Relaxed structures: SnGe3

One point defect at a time was put into SnGe3: Ge vacancy (next to 3 Ge and 1 Sn); Sn-on-Ge antisite (next to 3 Ge and 1 Sn); Sn vacancy. The perfect cell has 28 atoms. Its lattice was held, and the atoms relaxed.

A neutral Ge vacancy (next to 3 Ge and 1 Sn) in SnGe3 (R3m), 28-atom cell, relaxed in PBEsol (GPAW):
{"group": "R3", "cell": {"a": 11.044, "c": 20.49}, "sites": [["Ge", "3a", 0, 0, 0.3698], ["Ge", "3a", 0, 0, 0.4904], ["Ge", "9b", 0.0416, 0.8089, 0.665], ["Ge", "9b", 0.048, 0.8039, 0.0349], ["Ge", "9b", 0.0531, 0.8123, 0.1566], ["Ge", "9b", 0.1395, 0.4292, 0.0011], ["Ge", "9b", 0.1441, 0.4357, 0.3757], ["Ge", "9b", 0.1698, 0.0311, 0.8316], ["Sn", "3a", 0, 0, 0.9771], ["Sn", "9b", 0.0663, 0.8125, 0.5344], ["Sn", "9b", 0.1352, 0.413, 0.87]]}

A neutral Sn-on-Ge antisite (next to 3 Ge and 1 Sn) in SnGe3 (R3m), 28-atom cell, relaxed in PBEsol (GPAW):
{"group": "R3", "cell": {"a": 11.044, "c": 20.49}, "sites": [["Ge", "3a", 0, 0, 0.3751], ["Ge", "3a", 0, 0, 0.4954], ["Ge", "9b", 0.0445, 0.8097, 0.6721], ["Ge", "9b", 0.0494, 0.8083, 0.1627], ["Ge", "9b", 0.0509, 0.8005, 0.0432], ["Ge", "9b", 0.1402, 0.4279, 0.3747], ["Ge", "9b", 0.1411, 0.4258, 0.4943], ["Ge", "9b", 0.144, 0.4318, 0.0036], ["Sn", "3a", 0, 0, 0.0044], ["Sn", "3a", 0, 0, 0.869], ["Sn", "9b", 0.0482, 0.8109, 0.5434], ["Sn", "9b", 0.1441, 0.4285, 0.8746]]}

A neutral Sn vacancy in SnGe3 (R3m), 28-atom cell, relaxed in PBEsol (GPAW):
{"group": "R3", "cell": {"a": 11.044, "c": 20.49}, "sites": [["Ge", "3a", 0, 0, 0.2772], ["Ge", "3a", 0, 0, 0.6598], ["Ge", "3a", 0, 0, 0.7806], ["Ge", "9b", 0.0451, 0.8115, 0.3255], ["Ge", "9b", 0.0459, 0.8092, 0.9549], ["Ge", "9b", 0.0536, 0.8132, 0.4476], ["Ge", "9b", 0.1394, 0.4259, 0.292], ["Ge", "9b", 0.1463, 0.4346, 0.6652], ["Ge", "9b", 0.169, 0.0309, 0.1203], ["Sn", "9b", 0.067, 0.812, 0.8242], ["Sn", "9b", 0.1353, 0.4118, 0.1608]]}
